Relaxed structures: CaMn2P2

Biaxial strain was applied to CaMn2P2 in the (001) plane. Positive strain is tensile. Indices refer to the conventional cell of the ordered crystal (I4/mmm). The atoms and the rest of the lattice relaxed, so that the only stress is the imposed one.

CaMn2P2 (I4/mmm), spin-polarized, relaxed in PBEsol (VASP):
{"group": "I4/mmm", "cell": {"a": 3.812, "c": 9.885}, "sites": [["Ca", "2a", 0, 0, 0], ["Mn", "4d", 0, 0.5, 0.25], ["P", "4e", 0, 0, 0.3667]]}

CaMn2P2 (I4/mmm), -1% biaxial strain in the (001) plane, spin-polarized, relaxed in PBEsol (VASP):
{"group": "I4/mmm", "cell": {"a": 3.773, "c": 10.003}, "sites": [["Ca", "2a", 0, 0, 0], ["Mn", "4d", 0, 0.5, 0.25], ["P", "4e", 0, 0, 0.3676]]}

CaMn2P2 (I4/mmm), -0.5% biaxial strain in the (001) plane, spin-polarized, relaxed in PBEsol (VASP):
{"group": "I4/mmm", "cell": {"a": 3.793, "c": 9.941}, "sites": [["Ca", "2a", 0, 0, 0], ["Mn", "4d", 0, 0.5, 0.25], ["P", "4e", 0, 0, 0.3672]]}

CaMn2P2 (I4/mmm), +0.5% biaxial strain in the (001) plane, spin-polarized, relaxed in PBEsol (VASP):
{"group": "I4/mmm", "cell": {"a": 3.831, "c": 9.831}, "sites": [["Ca", "2a", 0, 0, 0], ["Mn", "4d", 0, 0.5, 0.25], ["P", "4e", 0, 0, 0.3662]]}

CaMn2P2 (I4/mmm), +1% biaxial strain in the (001) plane, spin-polarized, relaxed in PBEsol (VASP):
{"group": "I4/mmm", "cell": {"a": 3.85, "c": 9.777}, "sites": [["Ca", "2a", 0, 0, 0], ["Mn", "4d", 0, 0.5, 0.25], ["P", "4e", 0, 0, 0.3653]]}

CaMn2P2 (I4/mmm), +1% biaxial strain in the (001) plane, other dimensions held, spin-polarized, relaxed in PBEsol (VASP):
{"group": "I4/mmm", "cell": {"a": 3.85, "c": 9.885}, "sites": [["Ca", "2a", 0, 0, 0], ["Mn", "4d", 0, 0.5, 0.25], ["P", "4e", 0, 0, 0.3644]]}
